Magnetic moments of SrCa4Co5 (P21/m)

The starting structure is that of CaCu (P21/m), with Cu replaced by Co, and the Ca on one of its sites replaced by Sr.

Method
VASP relaxed the atoms and the lattice in PBE, with PBE PAW potentials (Ca_pv, Co, Sr_sv), a 520 eV cutoff, Gaussian smearing of 0.1 eV and 5×7×1 k-points along the computed cell's own vectors. The spins are collinear and spin–orbit coupling is left out, so no moment has an orbital part. An atom's moment is the part within a sphere round it, so the atoms' moments needn't add up to the cell's. In a test, such moments on V to Ni lay typically 0.2 to 0.4 μB from measured ordered moments. In a test, a search of spin orders like the one below ended with antiparallel spins for three in four known antiferromagnets, and with parallel ones for seven in eight ferromagnets.

Computing times, on virtual CPUs of a shared server
Method | k-points | Work | Runs | Total CPU time
PBE (VASP) | 5×7×1 | 1 cell of 20 atoms, relaxed | 5 | 8.3 h
A total includes any relaxation, mostly from another method's geometry, and further runs for band edges, spin states, other properties or references, whose cells and meshes can differ.

The PBE formation energy is against the pure elements, each relaxed by the same method, and has no fitted corrections. In a test on known compounds, such values lay typically 0.05 eV per atom from measured enthalpies, and over 0.18 in one case of ten.

Results
Net spin moment of the 20-atom cell: PBE gives 10.23 μB
Formation energy: PBE gives 0.169 eV/atom
Volume: PBE gives 23.18 Å³ per atom

In PBE the state given has parallel spins, and no gap or one of under 0.1 eV. Its spins started with sizes of 2.5 μB on Co. The crystal was first relaxed from a start with parallel spins, and two other patterns of signs were then tried at that geometry. The first state is the one given. The nearest other had antiparallel spins that don't cancel, with a net moment of 6.14 μB for this cell, and lay 1 meV per atom of Co above it. So small a difference leaves the true order open. The relaxation kept the symmetry of the atoms and their starting spins. Any distortions of under 0.02 Å were then averaged out.

As the formation energy is positive, the crystal is unstable against its elements in this method.

Structure
The crystal is monoclinic (P21/m). Its 20-atom cell in JSON:
{"lattice_angstrom": [[5.7728, 0.0, -0.0376], [0.0, 3.9476, 0.0], [-1.68, 0.0, 20.3519]], "species": ["Ca", "Ca", "Ca", "Ca", "Ca", "Ca", "Ca", "Ca", "Co", "Co", "Co", "Co", "Co", "Co", "Co", "Co", "Co", "Co", "Sr", "Sr"], "fractional": [[0.6204, 0.75, 0.1327], [0.3796, 0.25, 0.8673], [0.4186, 0.75, 0.3323], [0.5814, 0.25, 0.6677], [0.7686, 0.75, 0.5268], [0.2314, 0.25, 0.4732], [0.1009, 0.75, 0.7245], [0.8991, 0.25, 0.2755], [0.1863, 0.75, 0.1999], [0.8137, 0.25, 0.8001], [0.9048, 0.75, 0.3916], [0.0952, 0.25, 0.6084], [0.2502, 0.75, 0.5902], [0.7498, 0.25, 0.4098], [0.6465, 0.75, 0.7839], [0.3535, 0.25, 0.2161], [0.4213, 0.75, 0.9891], [0.5787, 0.25, 0.0109], [0.8787, 0.75, 0.9242], [0.1213, 0.25, 0.0758]]}

Spin moments in μB, in the same order of atoms:
PBE: −0.10 −0.10 −0.10 −0.10 −0.10 −0.10 −0.09 −0.09 1.16 1.16 1.20 1.20 1.20 1.20 1.18 1.18 1.18 1.18 −0.05 −0.05